Relaxed structures: LiH4PCO3

A uniaxial stress strained LiH4PCO3 along [010]. Positive strain is tensile. The atoms and the rest of the lattice relaxed, so that the only stress is the imposed one.

LiH4PCO3 (P21/c), relaxed in r2SCAN+D3(BJ):
{"group": "P2_1/c", "cell": {"a": 9.169, "b": 4.561, "c": 9.273, "beta": 96.6}, "sites": [["C", "4e", 0.1351, 0.2046, 0.1526], ["H", "4e", 0.0512, 0.2151, 0.5691], ["H", "4e", 0.0906, 0.0172, 0.2059], ["H", "4e", 0.1641, 0.1238, 0.7326], ["H", "4e", 0.2748, 0.6725, 0.9646], ["Li", "4e", 0.4933, 0.0955, 0.3598], ["O", "4e", 0.2382, 0.6231, 0.4464], ["O", "4e", 0.3586, 0.1337, 0.5065], ["O", "4e", 0.4028, 0.5591, 0.6824], ["P", "4e", 0.2948, 0.0957, 0.073]]}

LiH4PCO3 (P21/c), relaxed in rVV10:
{"group": "P2_1/c", "cell": {"a": 9.207, "b": 4.615, "c": 9.337, "beta": 96.76}, "sites": [["C", "4e", 0.1328, 0.2089, 0.153], ["H", "4e", 0.0487, 0.2108, 0.5694], ["H", "4e", 0.0882, 0.0221, 0.206], ["H", "4e", 0.1625, 0.1209, 0.7333], ["H", "4e", 0.2724, 0.6768, 0.9629], ["Li", "4e", 0.4935, 0.099, 0.3599], ["O", "4e", 0.2345, 0.6196, 0.4451], ["O", "4e", 0.358, 0.1307, 0.506], ["O", "4e", 0.4024, 0.5574, 0.6828], ["P", "4e", 0.2932, 0.0992, 0.0731]]}

LiH4PCO3 (P21/c), relaxed in r2SCAN+D3(BJ)-ATM:
{"group": "P2_1/c", "cell": {"a": 9.207, "b": 4.57, "c": 9.297, "beta": 96.57}, "sites": [["C", "4e", 0.1367, 0.2031, 0.1526], ["H", "4e", 0.0531, 0.2168, 0.5695], ["H", "4e", 0.0927, 0.0153, 0.2056], ["H", "4e", 0.1651, 0.1259, 0.7327], ["H", "4e", 0.2758, 0.6733, 0.965], ["Li", "4e", 0.4932, 0.0955, 0.3598], ["O", "4e", 0.2399, 0.6225, 0.4467], ["O", "4e", 0.3592, 0.1336, 0.5068], ["O", "4e", 0.4036, 0.5585, 0.6822], ["P", "4e", 0.296, 0.0958, 0.0731]]}

LiH4PCO3 (P21/c), relaxed in HSE06+D3(BJ):
{"group": "P2_1/c", "cell": {"a": 9.179, "b": 4.551, "c": 9.253, "beta": 96.52}, "sites": [["C", "4e", 0.1359, 0.2058, 0.1534], ["H", "4e", 0.052, 0.2137, 0.5702], ["H", "4e", 0.0923, 0.0166, 0.2064], ["H", "4e", 0.1647, 0.1231, 0.734], ["H", "4e", 0.276, 0.6758, 0.9647], ["Li", "4e", 0.4933, 0.098, 0.3596], ["O", "4e", 0.2391, 0.6201, 0.4467], ["O", "4e", 0.3582, 0.1299, 0.5064], ["O", "4e", 0.4036, 0.5552, 0.6818], ["P", "4e", 0.2952, 0.099, 0.073]]}

LiH4PCO3 (P21/c), -2.4% uniaxial strain along [010], relaxed in r2SCAN+D3(BJ):
{"group": "P2_1/c", "cell": {"a": 9.226, "b": 4.452, "c": 9.359, "beta": 96.68}, "sites": [["C", "4e", 0.1372, 0.2201, 0.1555], ["H", "4e", 0.0543, 0.1969, 0.5725], ["H", "4e", 0.0907, 0.0343, 0.2108], ["H", "4e", 0.1695, 0.1021, 0.7327], ["H", "4e", 0.273, 0.6586, 0.9688], ["Li", "4e", 0.491, 0.0908, 0.3603], ["O", "4e", 0.2301, 0.6349, 0.4543], ["O", "4e", 0.361, 0.1417, 0.5069], ["O", "4e", 0.3986, 0.569, 0.6858], ["P", "4e", 0.2925, 0.0908, 0.0764]]}

LiH4PCO3 (P21/c), -2.4% uniaxial strain along [010], relaxed in rVV10:
{"group": "P2_1/c", "cell": {"a": 9.267, "b": 4.508, "c": 9.414, "beta": 96.95}, "sites": [["C", "4e", 0.1346, 0.2223, 0.1546], ["H", "4e", 0.0515, 0.1942, 0.5712], ["H", "4e", 0.088, 0.0362, 0.2088], ["H", "4e", 0.1671, 0.1021, 0.7328], ["H", "4e", 0.2708, 0.6642, 0.9655], ["Li", "4e", 0.4913, 0.0948, 0.3602], ["O", "4e", 0.2273, 0.6301, 0.4513], ["O", "4e", 0.3601, 0.1376, 0.5059], ["O", "4e", 0.3983, 0.5664, 0.6856], ["P", "4e", 0.2911, 0.0947, 0.0755]]}

LiH4PCO3 (P21/c), -2.4% uniaxial strain along [010], relaxed in r2SCAN+D3(BJ)-ATM:
{"group": "P2_1/c", "cell": {"a": 9.261, "b": 4.461, "c": 9.388, "beta": 96.59}, "sites": [["C", "4e", 0.1388, 0.2192, 0.1561], ["H", "4e", 0.0563, 0.1973, 0.5736], ["H", "4e", 0.0925, 0.0331, 0.2109], ["H", "4e", 0.1708, 0.1038, 0.7334], ["H", "4e", 0.274, 0.6597, 0.9698], ["Li", "4e", 0.4908, 0.0913, 0.3603], ["O", "4e", 0.2317, 0.6341, 0.4553], ["O", "4e", 0.3616, 0.1414, 0.5076], ["O", "4e", 0.3994, 0.5681, 0.6858], ["P", "4e", 0.2937, 0.0913, 0.0769]]}

LiH4PCO3 (P21/c), -2.4% uniaxial strain along [010], relaxed in HSE06+D3(BJ):
{"group": "P2_1/c", "cell": {"a": 9.229, "b": 4.441, "c": 9.341, "beta": 96.51}, "sites": [["C", "4e", 0.1379, 0.2213, 0.157], ["H", "4e", 0.0548, 0.195, 0.5746], ["H", "4e", 0.0922, 0.0332, 0.2118], ["H", "4e", 0.1699, 0.1019, 0.7351], ["H", "4e", 0.274, 0.6627, 0.9692], ["Li", "4e", 0.4909, 0.0939, 0.3601], ["O", "4e", 0.2312, 0.631, 0.4549], ["O", "4e", 0.3605, 0.137, 0.5072], ["O", "4e", 0.3995, 0.5644, 0.6853], ["P", "4e", 0.2929, 0.0948, 0.0767]]}

LiH4PCO3 (P21/c), -1.2% uniaxial strain along [010], relaxed in r2SCAN+D3(BJ):
{"group": "P2_1/c", "cell": {"a": 9.205, "b": 4.507, "c": 9.314, "beta": 96.94}, "sites": [["C", "4e", 0.136, 0.2116, 0.1518], ["H", "4e", 0.0526, 0.2069, 0.5681], ["H", "4e", 0.0904, 0.0247, 0.2057], ["H", "4e", 0.1663, 0.1137, 0.7307], ["H", "4e", 0.2741, 0.6656, 0.9653], ["Li", "4e", 0.4922, 0.0931, 0.3599], ["O", "4e", 0.2346, 0.6287, 0.4485], ["O", "4e", 0.3597, 0.137, 0.506], ["O", "4e", 0.4007, 0.5637, 0.6834], ["P", "4e", 0.2937, 0.0934, 0.0734]]}

LiH4PCO3 (P21/c), -1.2% uniaxial strain along [010], relaxed in rVV10:
{"group": "P2_1/c", "cell": {"a": 9.244, "b": 4.563, "c": 9.375, "beta": 97.12}, "sites": [["C", "4e", 0.1336, 0.2151, 0.1519], ["H", "4e", 0.0501, 0.2028, 0.568], ["H", "4e", 0.0879, 0.0284, 0.205], ["H", "4e", 0.1644, 0.1123, 0.7315], ["H", "4e", 0.2718, 0.6711, 0.9631], ["Li", "4e", 0.4924, 0.0973, 0.36], ["O", "4e", 0.2313, 0.6241, 0.4466], ["O", "4e", 0.359, 0.1333, 0.5054], ["O", "4e", 0.4005, 0.5612, 0.6836], ["P", "4e", 0.2922, 0.0974, 0.0732]]}

LiH4PCO3 (P21/c), -1.2% uniaxial strain along [010], relaxed in r2SCAN+D3(BJ)-ATM:
{"group": "P2_1/c", "cell": {"a": 9.24, "b": 4.516, "c": 9.34, "beta": 96.84}, "sites": [["C", "4e", 0.1375, 0.2105, 0.1524], ["H", "4e", 0.0545, 0.208, 0.5691], ["H", "4e", 0.0924, 0.0234, 0.206], ["H", "4e", 0.1675, 0.1155, 0.7313], ["H", "4e", 0.2751, 0.6665, 0.9663], ["Li", "4e", 0.492, 0.0934, 0.36], ["O", "4e", 0.2361, 0.6281, 0.4494], ["O", "4e", 0.3603, 0.137, 0.5066], ["O", "4e", 0.4016, 0.5631, 0.6834], ["P", "4e", 0.2948, 0.0936, 0.0739]]}

LiH4PCO3 (P21/c), -1.2% uniaxial strain along [010], relaxed in HSE06+D3(BJ):
{"group": "P2_1/c", "cell": {"a": 9.212, "b": 4.495, "c": 9.295, "beta": 96.78}, "sites": [["C", "4e", 0.1367, 0.2129, 0.1533], ["H", "4e", 0.0533, 0.205, 0.57], ["H", "4e", 0.0921, 0.0239, 0.2067], ["H", "4e", 0.1668, 0.1132, 0.7329], ["H", "4e", 0.2752, 0.6694, 0.9657], ["Li", "4e", 0.4921, 0.0961, 0.3598], ["O", "4e", 0.2355, 0.6251, 0.4492], ["O", "4e", 0.3593, 0.1328, 0.5062], ["O", "4e", 0.4015, 0.5594, 0.683], ["P", "4e", 0.2941, 0.0971, 0.0737]]}

LiH4PCO3 (P21/c), +2.4% uniaxial strain along [010], relaxed in r2SCAN+D3(BJ):
{"group": "P2_1/c", "cell": {"a": 9.12, "b": 4.671, "c": 9.158, "beta": 96.67}, "sites": [["C", "4e", 0.133, 0.1895, 0.1479], ["H", "4e", 0.0486, 0.232, 0.5633], ["H", "4e", 0.0901, 0.0009, 0.1988], ["H", "4e", 0.1586, 0.1455, 0.7311], ["H", "4e", 0.2766, 0.6864, 0.9576], ["Li", "4e", 0.4965, 0.0992, 0.3592], ["O", "4e", 0.2458, 0.6123, 0.4371], ["O", "4e", 0.3567, 0.1288, 0.5053], ["O", "4e", 0.406, 0.5519, 0.6792], ["P", "4e", 0.2968, 0.0992, 0.0688]]}

LiH4PCO3 (P21/c), +2.4% uniaxial strain along [010], relaxed in rVV10:
{"group": "P2_1/c", "cell": {"a": 9.154, "b": 4.729, "c": 9.23, "beta": 96.69}, "sites": [["C", "4e", 0.131, 0.193, 0.1488], ["H", "4e", 0.0462, 0.2292, 0.5643], ["H", "4e", 0.0885, 0.005, 0.1996], ["H", "4e", 0.1571, 0.143, 0.732], ["H", "4e", 0.2748, 0.6911, 0.9564], ["Li", "4e", 0.4967, 0.1028, 0.3591], ["O", "4e", 0.2433, 0.6081, 0.4358], ["O", "4e", 0.3559, 0.1245, 0.5049], ["O", "4e", 0.4066, 0.5486, 0.679], ["P", "4e", 0.2958, 0.1033, 0.0689]]}

LiH4PCO3 (P21/c), +2.4% uniaxial strain along [010], relaxed in r2SCAN+D3(BJ)-ATM:
{"group": "P2_1/c", "cell": {"a": 9.161, "b": 4.68, "c": 9.178, "beta": 96.69}, "sites": [["C", "4e", 0.1344, 0.1884, 0.1479], ["H", "4e", 0.0506, 0.2329, 0.5635], ["H", "4e", 0.0919, 0.5004, 0.6983], ["H", "4e", 0.1597, 0.1476, 0.7313], ["H", "4e", 0.2774, 0.6868, 0.9582], ["Li", "4e", 0.4962, 0.0994, 0.3593], ["O", "4e", 0.2469, 0.6123, 0.4377], ["O", "4e", 0.3574, 0.1297, 0.5059], ["O", "4e", 0.4063, 0.5523, 0.6794], ["P", "4e", 0.2978, 0.0988, 0.0691]]}

LiH4PCO3 (P21/c), +2.4% uniaxial strain along [010], relaxed in HSE06+D3(BJ):
{"group": "P2_1/c", "cell": {"a": 9.139, "b": 4.659, "c": 9.144, "beta": 96.65}, "sites": [["C", "4e", 0.134, 0.1919, 0.1488], ["H", "4e", 0.0499, 0.2295, 0.5642], ["H", "4e", 0.0918, 0.0023, 0.1995], ["H", "4e", 0.1596, 0.1432, 0.7322], ["H", "4e", 0.2777, 0.6883, 0.9585], ["Li", "4e", 0.4961, 0.1018, 0.3591], ["O", "4e", 0.246, 0.6108, 0.4383], ["O", "4e", 0.3566, 0.1265, 0.5055], ["O", "4e", 0.4063, 0.5491, 0.6791], ["P", "4e", 0.2971, 0.1017, 0.0692]]}

LiH4PCO3 (P21/c), +2.4% uniaxial strain along [010], other dimensions held, relaxed in r2SCAN+D3(BJ):
{"group": "P2_1/c", "cell": {"a": 9.173, "b": 4.671, "c": 9.272, "beta": 96.59}, "sites": [["C", "4e", 0.1362, 0.1927, 0.1503], ["H", "4e", 0.0523, 0.228, 0.5671], ["H", "4e", 0.0934, 0.0046, 0.2008], ["H", "4e", 0.1625, 0.1426, 0.7324], ["H", "4e", 0.2776, 0.6864, 0.9619], ["Li", "4e", 0.4949, 0.0999, 0.3595], ["O", "4e", 0.2464, 0.6126, 0.4418], ["O", "4e", 0.3583, 0.1295, 0.5071], ["O", "4e", 0.407, 0.5513, 0.68], ["P", "4e", 0.2985, 0.0998, 0.0711]]}

LiH4PCO3 (P21/c), +2.4% uniaxial strain along [010], other dimensions held, relaxed in rVV10:
{"group": "P2_1/c", "cell": {"a": 9.203, "b": 4.729, "c": 9.331, "beta": 96.61}, "sites": [["C", "4e", 0.1339, 0.1958, 0.1515], ["H", "4e", 0.0494, 0.2256, 0.5685], ["H", "4e", 0.0915, 0.008, 0.2019], ["H", "4e", 0.1606, 0.1408, 0.7339], ["H", "4e", 0.2754, 0.6913, 0.9605], ["Li", "4e", 0.4952, 0.1037, 0.3595], ["O", "4e", 0.2436, 0.6081, 0.4403], ["O", "4e", 0.357, 0.1249, 0.5066], ["O", "4e", 0.4076, 0.5478, 0.6799], ["P", "4e", 0.2971, 0.1041, 0.0712]]}

LiH4PCO3 (P21/c), +2.4% uniaxial strain along [010], other dimensions held, relaxed in r2SCAN+D3(BJ)-ATM:
{"group": "P2_1/c", "cell": {"a": 9.21, "b": 4.68, "c": 9.298, "beta": 96.61}, "sites": [["C", "4e", 0.1376, 0.1916, 0.1501], ["H", "4e", 0.0541, 0.2289, 0.5672], ["H", "4e", 0.0949, 0.0035, 0.2002], ["H", "4e", 0.1635, 0.1445, 0.7324], ["H", "4e", 0.2784, 0.6868, 0.9626], ["Li", "4e", 0.4946, 0.1, 0.3596], ["O", "4e", 0.2476, 0.6127, 0.4425], ["O", "4e", 0.359, 0.1305, 0.5077], ["O", "4e", 0.4073, 0.5517, 0.6803], ["P", "4e", 0.2994, 0.0994, 0.0715]]}

LiH4PCO3 (P21/c), +2.4% uniaxial strain along [010], other dimensions held, relaxed in HSE06+D3(BJ):
{"group": "P2_1/c", "cell": {"a": 9.18, "b": 4.659, "c": 9.252, "beta": 96.56}, "sites": [["C", "4e", 0.1368, 0.1948, 0.1511], ["H", "4e", 0.0529, 0.2259, 0.5679], ["H", "4e", 0.0945, 0.0056, 0.2016], ["H", "4e", 0.163, 0.1406, 0.7336], ["H", "4e", 0.2784, 0.6884, 0.9626], ["Li", "4e", 0.4946, 0.1024, 0.3594], ["O", "4e", 0.2464, 0.611, 0.4428], ["O", "4e", 0.3579, 0.1271, 0.5072], ["O", "4e", 0.4072, 0.5484, 0.68], ["P", "4e", 0.2985, 0.1023, 0.0714]]}
